Trigonal Mo2RuAl9 from first principles

This crystal was modelled from Mo2CuAl9 (P312; itself made from MoAl5 by substitution) by replacing Cu by Ru.

The geometry is from r2SCAN (500 eV cutoff) under symmetry constraints. Values from the hybrid HSE06 and PBEsol follow a separate relaxation.

Computing times, on virtual CPUs of a shared AMD EPYC server
Method | k-points | One run
r2SCAN | 8×8×4 | 58 s on 1 CPU
PBEsol | 8×8×4 | 30 s on 1 CPU
r2SCAN+SOC | 8×8×4 | 2.7 min on 1 CPU
HSE06 | 8×8×4 | 88 s on 6 CPUs
One run is the wall time to compute the 12-atom cell from scratch, at fixed geometry with those k-points, plus any analysis of its bands, orbitals and charges, which differs between methods.

The resistivity is only the part that phonons cause in a perfect, ordered crystal, by the Boltzmann equation with harmonic phonons and no thermal expansion. In tests, half of 74 compounds measured 1.1 to 2 times r2SCAN's value, or 1.2 to 2.1 times PBEsol's, in part from their defects. A quarter measured more, carbides often several times as much, and a few about a third less than was computed. The mean over directions is the inverse of the mean conductivity, and is near a polycrystal's value. HSE06 tends to make a metal's bands too wide and its moments too large, so a GGA is often nearer to measurement.

Formation energy (eV/atom): r2SCAN gives −0.277, HSE06 gives −0.293, PBEsol gives −0.245
Volume per atom (Å³): r2SCAN gives 14.89, HSE06 gives 14.86, PBEsol gives 14.86
Resistivity from phonons at 300 K (mean over directions), in μΩ cm: r2SCAN gives 60.1, PBEsol gives 59.1
Bulk modulus (GPa): PBEsol gives 143

It has no band gap in r2SCAN, and the states at the Fermi level are mainly Mo d and Ru d. It has none in HSE06 either.

At 0 K, r2SCAN finds no imaginary vibration in a supercell of 216 atoms.

data_Mo2RuAl9
_symmetry_space_group_name_H-M 'P312'
_symmetry_Int_Tables_number 149
_cell_length_a 4.836
_cell_length_b 4.836
_cell_length_c 8.82
_cell_angle_alpha 90
_cell_angle_beta 90
_cell_angle_gamma 120
loop_
_atom_site_label
_atom_site_fract_x
_atom_site_fract_y
_atom_site_fract_z
Al1 0.0122 0.3435 0.2541
Al2 0 0 0.5
Al3 0.6667 0.3333 0
Al4 0 0 0
Ru1 0.3333 0.6667 0.5
Mo1 0.3333 0.6667 0
Mo2 0.6667 0.3333 0.5